Relaxed structures: Sr2CuWO6

Biaxial strain was applied to Sr2CuWO6 in the (100) plane. Positive strain is tensile. The atoms and the rest of the lattice relaxed, so that the only stress is the imposed one.

Sr2CuWO6 (I4/m), -1.5% biaxial strain in the (100) plane, relaxed in r2SCAN (VASP):
{"group": "C2/m", "cell": {"a": 7.605, "b": 8.475, "c": 5.308, "beta": 134.21}, "sites": [["Cu", "2a", 0, 0, 0], ["O", "4g", 0, 0.2733, 0], ["O", "4i", 0.1982, 0.5, 0.4966], ["O", "4i", 0.2052, 0, 0.9044], ["Sr", "4h", 0, 0.2482, 0.5], ["W", "2b", 0, 0.5, 0]]}

Sr2CuWO6 (I4/m), -1.5% biaxial strain in the (100) plane, relaxed in PBEsol (GPAW):
{"group": "C2/m", "cell": {"a": 7.572, "b": 8.438, "c": 5.28, "beta": 134.2}, "sites": [["Cu", "2a", 0, 0, 0], ["O", "4g", 0, 0.2726, 0], ["O", "4i", 0.1941, 0.5, 0.4961], ["O", "4i", 0.2023, 0, 0.8971], ["Sr", "4h", 0, 0.2483, 0.5], ["W", "2b", 0, 0.5, 0]]}

Sr2CuWO6 (I4/m), -0.75% biaxial strain in the (100) plane, relaxed in r2SCAN (VASP):
{"group": "C2/m", "cell": {"a": 7.612, "b": 8.54, "c": 5.348, "beta": 134.61}, "sites": [["Cu", "2a", 0, 0, 0], ["O", "4g", 0, 0.2747, 0], ["O", "4i", 0.1982, 0.5, 0.4959], ["O", "4i", 0.204, 0, 0.9026], ["Sr", "4h", 0, 0.2491, 0.5], ["W", "2b", 0, 0.5, 0]]}

Sr2CuWO6 (I4/m), -0.75% biaxial strain in the (100) plane, relaxed in PBEsol (GPAW):
{"group": "C2/m", "cell": {"a": 7.575, "b": 8.502, "c": 5.32, "beta": 134.61}, "sites": [["Cu", "2a", 0, 0, 0], ["O", "4g", 0, 0.274, 0], ["O", "4i", 0.194, 0.5, 0.4953], ["O", "4i", 0.2008, 0, 0.8951], ["Sr", "4h", 0, 0.2491, 0.5], ["W", "2b", 0, 0.5, 0]]}

Sr2CuWO6 (I4/m), +0.75% biaxial strain in the (100) plane, relaxed in r2SCAN (VASP):
{"group": "C2/m", "cell": {"a": 7.627, "b": 8.669, "c": 5.359, "beta": 134.62}, "sites": [["Cu", "2a", 0, 0, 0], ["O", "4g", 0, 0.2774, 0], ["O", "4i", 0.1976, 0.5, 0.4957], ["O", "4i", 0.2036, 0, 0.9016], ["Sr", "4h", 0, 0.2491, 0.5], ["W", "2b", 0, 0.5, 0]]}

Sr2CuWO6 (I4/m), +0.75% biaxial strain in the (100) plane, relaxed in PBEsol (GPAW):
{"group": "C2/m", "cell": {"a": 7.587, "b": 8.631, "c": 5.329, "beta": 134.62}, "sites": [["Cu", "2a", 0, 0, 0], ["O", "4g", 0, 0.2767, 0], ["O", "4i", 0.1934, 0.5, 0.4952], ["O", "4i", 0.2001, 0, 0.8939], ["Sr", "4h", 0, 0.2491, 0.5], ["W", "2b", 0, 0.5, 0]]}

Sr2CuWO6 (I4/m), +1.5% biaxial strain in the (100) plane, relaxed in r2SCAN (VASP):
{"group": "C2/m", "cell": {"a": 7.634, "b": 8.733, "c": 5.332, "beta": 134.24}, "sites": [["Cu", "2a", 0, 0, 0], ["O", "4g", 0, 0.2787, 0], ["O", "4i", 0.1972, 0.5, 0.4962], ["O", "4i", 0.2042, 0, 0.9022], ["Sr", "4h", 0, 0.2481, 0.5], ["W", "2b", 0, 0.5, 0]]}

Sr2CuWO6 (I4/m), +1.5% biaxial strain in the (100) plane, relaxed in PBEsol (GPAW):
{"group": "C2/m", "cell": {"a": 7.594, "b": 8.695, "c": 5.3, "beta": 134.24}, "sites": [["Cu", "2a", 0, 0, 0], ["O", "4g", 0, 0.2781, 0], ["O", "4i", 0.193, 0.5, 0.4959], ["O", "4i", 0.2009, 0, 0.8945], ["Sr", "4h", 0, 0.2482, 0.5], ["W", "2b", 0, 0.5, 0]]}

Sr2CuWO6 (I4/m), +1.5% biaxial strain in the (100) plane, other dimensions held, relaxed in r2SCAN (VASP):
{"group": "C2/m", "cell": {"a": 7.678, "b": 8.733, "c": 5.388, "beta": 134.57}, "sites": [["Cu", "2a", 0, 0, 0], ["O", "4g", 0, 0.2788, 0], ["O", "4i", 0.1986, 0.5, 0.4948], ["O", "4i", 0.2057, 0, 0.9047], ["Sr", "4h", 0, 0.2489, 0.5], ["W", "2b", 0, 0.5, 0]]}

Sr2CuWO6 (I4/m), +1.5% biaxial strain in the (100) plane, other dimensions held, relaxed in PBEsol (GPAW):
{"group": "C2/m", "cell": {"a": 7.638, "b": 8.695, "c": 5.36, "beta": 134.57}, "sites": [["Cu", "2a", 0, 0, 0], ["O", "4g", 0, 0.2782, 0], ["O", "4i", 0.1943, 0.5, 0.4943], ["O", "4i", 0.2022, 0, 0.8969], ["Sr", "4h", 0, 0.249, 0.5], ["W", "2b", 0, 0.5, 0]]}
